Relaxed structures: Ca2AuBi

In Ca2AuBi, a fraction x of the Au atoms was replaced by Cu. Every composition used one cell of 12 atoms with 3 of these sites, and the atoms and the lattice relaxed.

Ca2AuBi (Immm), relaxed in r2SCAN (our DFT code):
{"group": "Immm", "cell": {"a": 5.356, "b": 5.358, "c": 7.575}, "sites": [["Au", "2a", 0, 0, 0], ["Bi", "2c", 0, 0, 0.5], ["Ca", "4j", 0, 0.5, 0.25]]}

Ca2AuBi (Immm), relaxed in PBEsol (our DFT code):
{"group": "Immm", "cell": {"a": 5.288, "b": 5.292, "c": 7.484}, "sites": [["Au", "2a", 0, 0, 0], ["Bi", "2c", 0, 0, 0.5], ["Ca", "4j", 0, 0.5, 0.2501]]}

Ca2AuBi (Immm), relaxed in optB88-vdW (VASP):
{"group": "Immm", "cell": {"a": 5.343, "b": 5.346, "c": 7.559}, "sites": [["Au", "2a", 0, 0, 0], ["Bi", "2c", 0, 0, 0.5], ["Ca", "4j", 0, 0.5, 0.2501]]}

Ca2AuBi (Immm), relaxed in vdW-DF3-opt2 (Quantum ESPRESSO):
{"group": "Immm", "cell": {"a": 5.312, "b": 5.315, "c": 7.516}, "sites": [["Au", "2a", 0, 0, 0], ["Bi", "2c", 0, 0, 0.5], ["Ca", "4j", 0, 0.5, 0.2501]]}

Ca2AuBi (Immm), relaxed in HISS (our DFT code):
{"group": "Immm", "cell": {"a": 5.387, "b": 5.389, "c": 7.616}, "sites": [["Au", "2a", 0, 0, 0], ["Bi", "2c", 0, 0, 0.5], ["Ca", "4j", 0, 0.5, 0.2501]]}

Ca2AuBi (Immm), relaxed in PBEsol+D3(BJ) (SIESTA):
{"group": "Immm", "cell": {"a": 5.194, "b": 5.198, "c": 7.353}, "sites": [["Au", "2a", 0, 0, 0], ["Bi", "2c", 0, 0, 0.5], ["Ca", "4j", 0, 0.5, 0.2501]]}

Ca6CuAu2Bi3 (Immm), relaxed in PBEsol (our DFT code):
{"group": "Immm", "cell": {"a": 5.275, "b": 7.469, "c": 15.844}, "sites": [["Au", "4i", 0, 0, 0.3321], ["Bi", "2d", 0, 0.5, 0], ["Bi", "4j", 0, 0.5, 0.3359], ["Ca", "4h", 0, 0.2485, 0.5], ["Ca", "8l", 0, 0.2509, 0.1674], ["Cu", "2a", 0, 0, 0]]}

Ca6CuAu2Bi3 (Immm), relaxed in optB88-vdW (VASP):
{"group": "Immm", "cell": {"a": 5.33, "b": 7.545, "c": 16.008}, "sites": [["Au", "4i", 0, 0, 0.3317], ["Bi", "2d", 0, 0.5, 0], ["Bi", "4j", 0, 0.5, 0.3359], ["Ca", "4h", 0, 0.2486, 0.5], ["Ca", "8l", 0, 0.2508, 0.1673], ["Cu", "2a", 0, 0, 0]]}

Ca6CuAu2Bi3 (Immm), relaxed in vdW-DF3-opt2 (Quantum ESPRESSO):
{"group": "Immm", "cell": {"a": 5.296, "b": 7.498, "c": 15.906}, "sites": [["Au", "4i", 0, 0, 0.332], ["Bi", "2d", 0, 0.5, 0], ["Bi", "4j", 0, 0.5, 0.3357], ["Ca", "4h", 0, 0.2489, 0.5], ["Ca", "8l", 0, 0.2506, 0.1672], ["Cu", "2a", 0, 0, 0]]}

Ca6CuAu2Bi3 (Immm), relaxed in HISS (our DFT code):
{"group": "Immm", "cell": {"a": 5.381, "b": 7.608, "c": 16.143}, "sites": [["Au", "4i", 0, 0, 0.3318], ["Bi", "2d", 0, 0.5, 0], ["Bi", "4j", 0, 0.5, 0.3359], ["Ca", "4h", 0, 0.2478, 0.5], ["Ca", "8l", 0, 0.251, 0.1675], ["Cu", "2a", 0, 0, 0]]}

Ca6CuAu2Bi3 (Immm), relaxed in PBEsol+D3(BJ) (SIESTA):
{"group": "Immm", "cell": {"a": 5.177, "b": 7.334, "c": 15.549}, "sites": [["Au", "4i", 0, 0, 0.3325], ["Bi", "2d", 0, 0.5, 0], ["Bi", "4j", 0, 0.5, 0.3356], ["Ca", "4h", 0, 0.2493, 0.5], ["Ca", "8l", 0, 0.2505, 0.1671], ["Cu", "2a", 0, 0, 0]]}

Ca6Cu2AuBi3 (Immm), relaxed in PBEsol (our DFT code):
{"group": "Immm", "cell": {"a": 5.262, "b": 7.451, "c": 15.805}, "sites": [["Au", "2a", 0, 0, 0], ["Bi", "2d", 0, 0.5, 0], ["Bi", "4j", 0, 0.5, 0.3309], ["Ca", "4h", 0, 0.2513, 0.5], ["Ca", "8l", 0, 0.2495, 0.166], ["Cu", "4i", 0, 0, 0.3339]]}

Ca6Cu2AuBi3 (Immm), relaxed in vdW-DF3-opt2 (Quantum ESPRESSO):
{"group": "Immm", "cell": {"a": 5.281, "b": 7.477, "c": 15.859}, "sites": [["Au", "2a", 0, 0, 0], ["Bi", "2d", 0, 0.5, 0], ["Bi", "4j", 0, 0.5, 0.3312], ["Ca", "4h", 0, 0.2509, 0.5], ["Ca", "8l", 0, 0.2497, 0.1662], ["Cu", "4i", 0, 0, 0.3341]]}

Ca2CuBi (Immm), relaxed in r2SCAN (our DFT code):
{"group": "Immm", "cell": {"a": 5.313, "b": 5.316, "c": 7.515}, "sites": [["Bi", "2c", 0, 0, 0.5], ["Ca", "4j", 0, 0.5, 0.2501], ["Cu", "2a", 0, 0, 0]]}

Ca2CuBi (Immm), relaxed in PBEsol (our DFT code):
{"group": "Immm", "cell": {"a": 5.249, "b": 5.253, "c": 7.428}, "sites": [["Bi", "2c", 0, 0, 0.5], ["Ca", "4j", 0, 0.5, 0.2501], ["Cu", "2a", 0, 0, 0]]}

Ca2CuBi (Immm), relaxed in vdW-DF3-opt2 (Quantum ESPRESSO):
{"group": "Immm", "cell": {"a": 5.265, "b": 5.269, "c": 7.45}, "sites": [["Bi", "2c", 0, 0, 0.5], ["Ca", "4j", 0, 0.5, 0.2501], ["Cu", "2a", 0, 0, 0]]}

Ca2CuBi (Immm), relaxed in HISS (our DFT code):
{"group": "Immm", "cell": {"a": 5.364, "b": 5.365, "c": 7.586}, "sites": [["Bi", "2c", 0, 0, 0.5], ["Ca", "4j", 0, 0.5, 0.25], ["Cu", "2a", 0, 0, 0]]}
